Relaxed structures: FeTi2S4

Films of FeTi2S4 with (001) faces were cut to different thicknesses. Each has the bulk's composition, and bare surfaces. The in-plane lattice was held at the bulk's, and all atoms relaxed.

FeTi2S4 (C2/m), spin-polarized, relaxed in PBE (Quantum ESPRESSO):
{"group": "C2/m", "cell": {"a": 12.862, "b": 3.365, "c": 5.91, "beta": 116.83}, "sites": [["Fe", "2a", 0, 0, 0], ["S", "4i", 0.1189, 0, 0.7938], ["S", "4i", 0.124, 0.5, 0.2914], ["Ti", "4i", 0.2449, 0.5, 0.7553]]}

The (001) surface of FeTi2S4 (C2/m), 5.3 Å film, spin-polarized, relaxed in PBE (Quantum ESPRESSO):
7
Lattice="3.365 0 0 -1.6825 6.4305 0 0 0 16.062" pbc="T T F"
S 0 2.921 6.448
S 1.683 5.912 6.774
Ti 1.683 1.253 6.969
Fe 1.683 3.764 8.031
Ti 1.683 6.274 9.093
S 1.683 1.616 9.288
S 0 4.606 9.614

The (001) surface of FeTi2S4 (C2/m), 10.5 Å film, spin-polarized, relaxed in PBE (Quantum ESPRESSO):
14
Lattice="3.365 0 0 -1.6825 6.4305 0 0 0 21.3277" pbc="T T F"
S 0 2.865 6.396
S 1.683 5.919 6.913
Ti 1.683 1.209 7.004
Fe 1.683 3.771 7.938
S 1.683 1.683 9.231
Ti 1.683 6.321 9.406
S 0 4.534 9.531
S 0 0.327 11.797
Ti 0 4.97 11.922
S 1.683 3.178 12.096
Fe 1.683 1.089 13.39
Ti 1.683 3.652 14.324
S 0 5.371 14.415
S 0 1.995 14.932

The (001) surface of FeTi2S4 (C2/m), 15.8 Å film, spin-polarized, relaxed in PBE (Quantum ESPRESSO):
21
Lattice="3.365 0 0 -1.6825 6.4305 0 0 0 26.5934" pbc="T T F"
S 0 2.86 6.403
S 1.683 5.911 6.917
Ti 1.683 1.204 7.006
Fe 1.683 3.768 7.955
S 1.683 1.677 9.238
Ti 1.683 6.317 9.397
S 0 4.528 9.546
S 0 0.28 11.779
Ti 0 4.892 11.992
S 1.683 3.17 12.221
Fe 1.683 1.097 13.297
S 0 5.454 14.372
Ti 1.683 3.732 14.601
S 0 1.914 14.815
S 1.683 4.095 17.047
Ti 0 2.306 17.196
S 1.683 0.516 17.355
Fe 0 4.856 18.639
Ti 1.683 0.989 19.588
S 0 2.712 19.676
S 1.683 5.764 20.19
